Relaxed structures: CaAu2GaGe

One point defect at a time was put into CaAu2GaGe: Au-on-Ca antisite; Ge vacancy; Au-on-Ge antisite. The perfect cell has 30 atoms. Its lattice was held, and the atoms relaxed.

A neutral Au-on-Ca antisite in CaAu2GaGe (P4/nmm), 30-atom cell, relaxed in r2SCAN:
{"group": "Cmm2", "cell": {"a": 6.108, "b": 18.325, "c": 10.874}, "sites": [["Au", "2a", 0, 0, 0.3465], ["Au", "2a", 0, 0, 0.6395], ["Au", "2b", 0, 0.5, 0.3648], ["Au", "4c", 0.25, 0.25, 0.9962], ["Au", "4e", 0, 0.1627, 0.3593], ["Au", "4e", 0, 0.3276, 0.6291], ["Au", "8f", 0.2442, 0.4168, 0.9949], ["Ca", "2b", 0, 0.5, 0.7533], ["Ca", "4e", 0, 0.1666, 0.7535], ["Ca", "4e", 0, 0.3327, 0.2372], ["Ga", "4c", 0.25, 0.25, 0.4868], ["Ga", "8f", 0.2468, 0.4159, 0.5036], ["Ge", "2a", 0, 0, 0.8668], ["Ge", "2b", 0, 0.5, 0.1345], ["Ge", "4e", 0, 0.1634, 0.1297], ["Ge", "4e", 0, 0.3319, 0.8584]]}

A neutral Au-on-Ca antisite in CaAu2GaGe (P4/nmm), 30-atom cell, relaxed in PBEsol:
{"group": "Cmm2", "cell": {"a": 6.061, "b": 18.183, "c": 10.851}, "sites": [["Au", "2a", 0, 0, 0.3464], ["Au", "2a", 0, 0, 0.6388], ["Au", "2b", 0, 0.5, 0.3639], ["Au", "4c", 0.25, 0.25, 0.9979], ["Au", "4e", 0, 0.1614, 0.3587], ["Au", "4e", 0, 0.3266, 0.6306], ["Au", "8f", 0.2439, 0.4169, 0.9939], ["Ca", "2b", 0, 0.5, 0.7529], ["Ca", "4e", 0, 0.1663, 0.7537], ["Ca", "4e", 0, 0.3326, 0.2372], ["Ga", "4c", 0.25, 0.25, 0.4851], ["Ga", "8f", 0.2449, 0.4157, 0.5044], ["Ge", "2a", 0, 0, 0.8657], ["Ge", "2b", 0, 0.5, 0.1345], ["Ge", "4e", 0, 0.1624, 0.13], ["Ge", "4e", 0, 0.3314, 0.8591]]}

A neutral Ge vacancy in CaAu2GaGe (P4/nmm), 30-atom cell, relaxed in r2SCAN:
{"group": "Cmm2", "cell": {"a": 6.108, "b": 18.325, "c": 10.874}, "sites": [["Au", "2a", 0, 0, 0.6276], ["Au", "2b", 0, 0.5, 0.3599], ["Au", "4c", 0.25, 0.25, 0.0025], ["Au", "4e", 0, 0.1648, 0.3679], ["Au", "4e", 0, 0.3322, 0.6382], ["Au", "8f", 0.2326, 0.0785, 0.9959], ["Ca", "2a", 0, 0, 0.242], ["Ca", "2b", 0, 0.5, 0.7604], ["Ca", "4e", 0, 0.1657, 0.7586], ["Ca", "4e", 0, 0.332, 0.2414], ["Ga", "4c", 0.25, 0.25, 0.5007], ["Ga", "8f", 0.2423, 0.4162, 0.5005], ["Ge", "2b", 0, 0.5, 0.1287], ["Ge", "4e", 0, 0.1673, 0.137], ["Ge", "4e", 0, 0.3377, 0.8698]]}

A neutral Ge vacancy in CaAu2GaGe (P4/nmm), 30-atom cell, relaxed in PBEsol:
{"group": "Cmm2", "cell": {"a": 6.061, "b": 18.183, "c": 10.851}, "sites": [["Au", "2a", 0, 0, 0.6381], ["Au", "2b", 0, 0.5, 0.3602], ["Au", "4c", 0.25, 0.25, 0.0011], ["Au", "4e", 0, 0.1645, 0.3663], ["Au", "4e", 0, 0.333, 0.6377], ["Au", "8f", 0.2328, 0.0782, 0.995], ["Ca", "2a", 0, 0, 0.2415], ["Ca", "2b", 0, 0.5, 0.761], ["Ca", "4e", 0, 0.166, 0.7587], ["Ca", "4e", 0, 0.332, 0.241], ["Ga", "4c", 0.25, 0.25, 0.5001], ["Ga", "8f", 0.2469, 0.4175, 0.5018], ["Ge", "2b", 0, 0.5, 0.1291], ["Ge", "4e", 0, 0.167, 0.1356], ["Ge", "4e", 0, 0.3375, 0.8694]]}

A neutral Au-on-Ge antisite in CaAu2GaGe (P4/nmm), 30-atom cell, relaxed in r2SCAN:
{"group": "Cmm2", "cell": {"a": 6.108, "b": 18.325, "c": 10.874}, "sites": [["Au", "2a", 0, 0, 0.6091], ["Au", "2a", 0, 0, 0.8545], ["Au", "2b", 0, 0.5, 0.3669], ["Au", "4c", 0.25, 0.25, 0.9937], ["Au", "4e", 0, 0.169, 0.3654], ["Au", "4e", 0, 0.3333, 0.6365], ["Au", "8f", 0.2461, 0.4141, 0.0127], ["Ca", "2a", 0, 0, 0.2459], ["Ca", "2b", 0, 0.5, 0.7564], ["Ca", "4e", 0, 0.1644, 0.7562], ["Ca", "4e", 0, 0.3318, 0.2437], ["Ga", "4c", 0.25, 0.25, 0.503], ["Ga", "8f", 0.2432, 0.4128, 0.4943], ["Ge", "2b", 0, 0.5, 0.1381], ["Ge", "4e", 0, 0.1695, 0.137], ["Ge", "4e", 0, 0.3349, 0.8651]]}

A neutral Au-on-Ge antisite in CaAu2GaGe (P4/nmm), 30-atom cell, relaxed in PBEsol:
{"group": "Cmm2", "cell": {"a": 6.061, "b": 18.183, "c": 10.851}, "sites": [["Au", "2a", 0, 0, 0.606], ["Au", "2a", 0, 0, 0.8493], ["Au", "2b", 0, 0.5, 0.367], ["Au", "4c", 0.25, 0.25, 0.996], ["Au", "4e", 0, 0.1699, 0.3642], ["Au", "4e", 0, 0.3328, 0.6396], ["Au", "8f", 0.2494, 0.416, 0.0106], ["Ca", "2a", 0, 0, 0.2479], ["Ca", "2b", 0, 0.5, 0.7564], ["Ca", "4e", 0, 0.1643, 0.7576], ["Ca", "4e", 0, 0.3322, 0.2419], ["Ga", "4c", 0.25, 0.25, 0.504], ["Ga", "8f", 0.242, 0.4116, 0.4942], ["Ge", "2b", 0, 0.5, 0.1391], ["Ge", "4e", 0, 0.1689, 0.1366], ["Ge", "4e", 0, 0.3357, 0.8676]]}
